Relaxed structures: NbMoCo4

Films of NbMoCo4 with (10-10) faces were cut to different thicknesses. Each has the bulk's composition, and bare surfaces. The in-plane lattice was held at the bulk's, and all atoms relaxed.

The (10-10) surface of NbMoCo4 (P-3m1), 4.0 Å film, spin-polarized, relaxed in PBEsol:
12
Lattice="4.6548 0 0 0 7.6169 0 0 0 15.7112" pbc="T T F"
Co 2.327 1.898 6.486
Nb 0 3.389 6.661
Mo 0 0.474 6.793
Co 1.14 5.716 7.251
Co 3.515 5.716 7.251
Co 2.327 0 7.856
Co 2.327 3.808 7.856
Co 1.14 1.901 8.46
Co 3.515 1.901 8.46
Mo 0 7.143 8.918
Nb 0 4.228 9.05
Co 2.327 5.719 9.225

The (10-10) surface of NbMoCo4 (P-3m1), 8.1 Å film, spin-polarized, relaxed in PBEsol:
24
Lattice="4.6548 0 0 0 7.6169 0 0 0 19.7423" pbc="T T F"
Co 2.327 1.824 6.44
Nb 0 3.251 6.619
Mo 0 0.449 6.857
Co 1.106 5.699 7.255
Co 3.549 5.699 7.255
Co 2.327 3.794 7.696
Co 2.327 7.574 7.824
Co 1.164 1.906 8.476
Co 3.491 1.906 8.476
Nb 0 4.363 9.192
Co 2.327 5.639 9.231
Mo 0 7.22 9.297
Mo 2.327 0.397 10.445
Co 0 1.978 10.511
Nb 2.327 3.254 10.551
Co 1.163 5.711 11.266
Co 3.492 5.711 11.266
Co 0 0.043 11.919
Co 0 3.823 12.046
Co 1.222 1.918 12.487
Co 3.433 1.918 12.487
Mo 2.327 7.168 12.886
Nb 2.327 4.366 13.123
Co 0 5.793 13.303

The (10-10) surface of NbMoCo4 (P-3m1), 12.1 Å film, spin-polarized, relaxed in PBEsol:
36
Lattice="4.6548 0 0 0 7.6169 0 0 0 23.7734" pbc="T T F"
Co 2.327 1.832 6.434
Nb 0 3.255 6.651
Mo 0 0.428 6.859
Co 1.11 5.702 7.226
Co 3.545 5.702 7.226
Co 2.327 3.803 7.696
Co 2.327 7.588 7.815
Co 1.169 1.91 8.474
Co 3.486 1.91 8.474
Nb 0 4.386 9.225
Co 2.327 5.677 9.204
Mo 0 7.224 9.287
Mo 2.327 0.415 10.542
Co 0 1.91 10.496
Nb 2.327 3.244 10.545
Co 1.182 5.718 11.233
Co 3.473 5.718 11.233
Co 0 0 11.887
Co 0 3.808 11.887
Co 1.182 1.899 12.54
Co 3.473 1.899 12.54
Nb 2.327 4.373 13.229
Mo 2.327 7.202 13.231
Co 0 5.707 13.278
Mo 0 0.393 14.486
Nb 0 3.231 14.548
Co 2.327 1.94 14.57
Co 1.169 5.707 15.299
Co 3.486 5.707 15.299
Co 2.327 0.029 15.959
Co 2.327 3.813 16.077
Co 1.11 1.914 16.548
Co 3.545 1.914 16.548
Mo 0 7.189 16.914
Nb 0 4.362 17.123
Co 2.327 5.785 17.339
